Relaxed structures: Be2ZnF6

In Be2ZnF6, every F atom was replaced by H, Cl or Br. Each began in the structure of Be2ZnF6, and the atoms and the lattice relaxed within its symmetry.

Be2ZnCl6 (C222), unstable to distortion according to a learned potential, relaxed in PBEsol (Quantum ESPRESSO):
{"group": "C222", "cell": {"a": 6.424, "b": 10.801, "c": 7.145}, "sites": [["Be", "4k", 0.25, 0.25, 0.338], ["Cl", "4h", 0, 0.207, 0.5], ["Cl", "8l", 0.2404, 0.4053, 0.1821], ["Zn", "2b", 0, 0.5, 0]]}

Be2ZnBr6 (C222), unstable to distortion according to a learned potential, relaxed in PBEsol (Quantum ESPRESSO):
{"group": "C222", "cell": {"a": 6.848, "b": 11.387, "c": 7.68}, "sites": [["Be", "4k", 0.25, 0.25, 0.338], ["Br", "4h", 0, 0.1971, 0.5], ["Br", "8l", 0.2442, 0.4096, 0.1823], ["Zn", "2b", 0, 0.5, 0]]}
